Relaxed structures: GaAlPSb

In GaAlPSb, every P atom was replaced by N or As. Each began in the structure of GaAlPSb, and the atoms and the lattice relaxed within its symmetry.

GaAlPSb (R3m), relaxed in PBE+D4 (CP2K):
{"group": "R3m", "cell": {"a": 4.085, "c": 20.135}, "sites": [["Al", "3a", 0, 0, 0.508], ["Ga", "3a", 0, 0, 0.9918], ["P", "3a", 0, 0, 0.874], ["Sb", "3a", 0, 0, 0.3762]]}

GaAlAsSb (R3m), relaxed in PBE (VASP):
{"group": "R3m", "cell": {"a": 4.224, "c": 20.759}, "sites": [["Al", "3a", 0, 0, 0.4947], ["As", "3a", 0, 0, 0.1255], ["Ga", "3a", 0, 0, 0.0052], ["Sb", "3a", 0, 0, 0.6246]]}

GaAlAsSb (R3m), relaxed in PBE+D4 (CP2K):
{"group": "R3m", "cell": {"a": 4.173, "c": 20.478}, "sites": [["Al", "3a", 0, 0, 0.5054], ["As", "3a", 0, 0, 0.8741], ["Ga", "3a", 0, 0, 0.9949], ["Sb", "3a", 0, 0, 0.3756]]}

GaAlAsSb (R3m), held on the lattice of GaAlPSb, relaxed in PBE (VASP):
{"group": "R3m", "cell": {"a": 4.134, "c": 20.388}, "sites": [["Al", "3a", 0, 0, 0.4946], ["As", "3a", 0, 0, 0.1257], ["Ga", "3a", 0, 0, 0.0055], ["Sb", "3a", 0, 0, 0.6242]]}

GaAlAsSb (R3m), held on the lattice of GaAlPSb, relaxed in r2SCAN (VASP):
{"group": "R3m", "cell": {"a": 4.097, "c": 20.198}, "sites": [["Al", "3a", 0, 0, 0.5056], ["As", "3a", 0, 0, 0.8744], ["Ga", "3a", 0, 0, 0.9944], ["Sb", "3a", 0, 0, 0.3756]]}

GaAlAsSb (R3m), held on the lattice of GaAlPSb, relaxed in PBE+D4 (CP2K):
{"group": "R3m", "cell": {"a": 4.086, "c": 20.132}, "sites": [["Al", "3a", 0, 0, 0.5056], ["As", "3a", 0, 0, 0.8739], ["Ga", "3a", 0, 0, 0.9945], ["Sb", "3a", 0, 0, 0.3761]]}
